Crystal record: Bi3SbGe2O10 (P1)

Bi3SbGe2O10 was derived from Bi2GeO5 (Cmc21) by replacing 25% of the Bi by Sb in an ordered pattern.

Structure relaxed by r2SCAN in our DFT code. Also run on that structure: the hybrid HSE06 (VASP). Relaxed separately: PBEsol (our DFT code).

Computing times, on virtual CPUs of a shared AMD EPYC server
Method | k-points | One run
r2SCAN (our DFT code) | 5×5×5 | 3.1 min on 2 CPUs
PBEsol (our DFT code) | 5×5×5 | 3.8 min on 1 CPU
r2SCAN+D3(BJ) (our DFT code) | 5×5×5 | 4.1 min on 1 CPU
DD-PBE0 (VASP) | 3×3×3 | not given
HSE06 (VASP) | 3×3×3 | not given
One run is the wall time to compute the 16-atom cell from scratch, at fixed geometry with those k-points, plus any analysis of its bands, orbitals and charges, which differs between methods. One run of DD-PBE0 (VASP) leaves out the run for its permittivity.

Spin-orbit coupling is left out of the properties listed below, though the crystal holds Bi and Sb.

Property | r2SCAN | HSE06 | PBEsol
Band gap (eV) | 2.92 | 3.59 | 2.25
Formation energy (eV/atom) | −1.521 | n/a | −1.465
Volume per atom (Å³) | 14.63 | n/a | 14.36
Mean static permittivity | 29.1 | n/a | 30.0
Bulk modulus (GPa) | n/a | n/a | 64
Harmonic-mean electron mass (m_e) | 0.548 | n/a | 0.491

In r2SCAN the gap is indirect; the valence edge is mainly O p.

At 0 K, r2SCAN finds no imaginary vibration at the zone centre. Its r2SCAN energy of mixing from Bi2GeO5 and Sb2GeO5 in the Cmc21 structure is +3 meV/atom.

The crystal is triclinic (P1). Its primitive cell in extended XYZ format, in Å:
16
Lattice="7.9495 -2.8106 0.0025 7.9078 2.6928 0.0415 0.0152 0.0381 5.3636" pbc="T T T"
O 7.672 0.445 1.202
O 7.957 -0.476 3.86
O 9.41 1.808 3.037
O 6.469 -1.919 0.453
O 6.392 1.827 3.236
O 9.472 -1.733 0.568
O 3.908 -0.132 1.451
O 11.979 0.047 4.212
O 11.943 -0.073 1.442
O 3.966 -0.025 4.18
Ge 7.892 1.021 2.87
Ge 7.942 -1.027 0.217
Sb 10.861 1.312 0.079
Bi 5.308 -1.541 2.672
Bi 5.308 1.538 5.369
Bi 10.485 -1.749 2.653

Ge has 4 O at 1.72 to 1.80 Å; Sb has 4 O at 2.05 to 2.22 Å.